Trigonal MoFeCo4Al2 from first principles

This crystal was modelled from CrFeCo4Al2 (R-3m) by replacing Cr by Mo.

How was it computed?
We optimised the atoms and lattice with plane-wave r2SCAN in VASP, keeping the symmetry. For comparison we relaxed it with PBEsol (VASP) and the machine-learned potential MACE-MPA-0.

Computing times, on virtual CPUs of a shared Intel Xeon server
Method | k-points | One run
r2SCAN (VASP) | 11×11×11 | 6.4 min on 16 CPUs
PBEsol (VASP) | 11×11×11 | 2.4 min on 12 CPUs
MACE-MPA-0 | n/a | under 1 s on 1 CPU
One run is the wall time to compute the 8-atom cell from scratch, at fixed geometry with those k-points, plus any analysis of its bands, orbitals and charges, which differs between methods.

The density of states is a broadened average over interpolated bands, and can be 20% or more from the value at the Fermi level itself. The spins were started parallel, and another order may lie lower.

Where are the atoms?
{"space_group": "R-3m (No. 166, hexagonal axes)", "abc_angstrom": [4.083, 4.083, 19.942], "angles": [90, 90, 120], "sites": [["Al", "6c", 0, 0, 0.2489], ["Mo", "3a", 0, 0, 0], ["Fe", "3b", 0, 0, 0.5], ["Co", "6c", 0, 0, 0.3767], ["Co", "6c", 0, 0, 0.1261]]}

What does the calculation predict?
Property | r2SCAN | PBEsol | MACE-MPA-0
Formation energy (eV/atom) | −0.332 | −0.270 | −0.263
Spin moment per atom (μB) | 1.00 | 0.96 | n/a
Volume per atom (Å³) | 12.00 | 11.77 | 12.08
Bulk modulus (GPa) | n/a | n/a | 229
Density of states at E_F (states/eV per atom) | 0.32 | 0.57 | n/a

It has no band gap in r2SCAN, and the states at the Fermi level are mainly Co d and Mo d. Local-orbital AM05 in the program SIESTA disagrees on the density of states at E_F, giving 0.75 states/eV per atom.

What is known of its stability?
At 0 K, MACE-MPA-0 finds no imaginary vibration in a supercell of 32 atoms.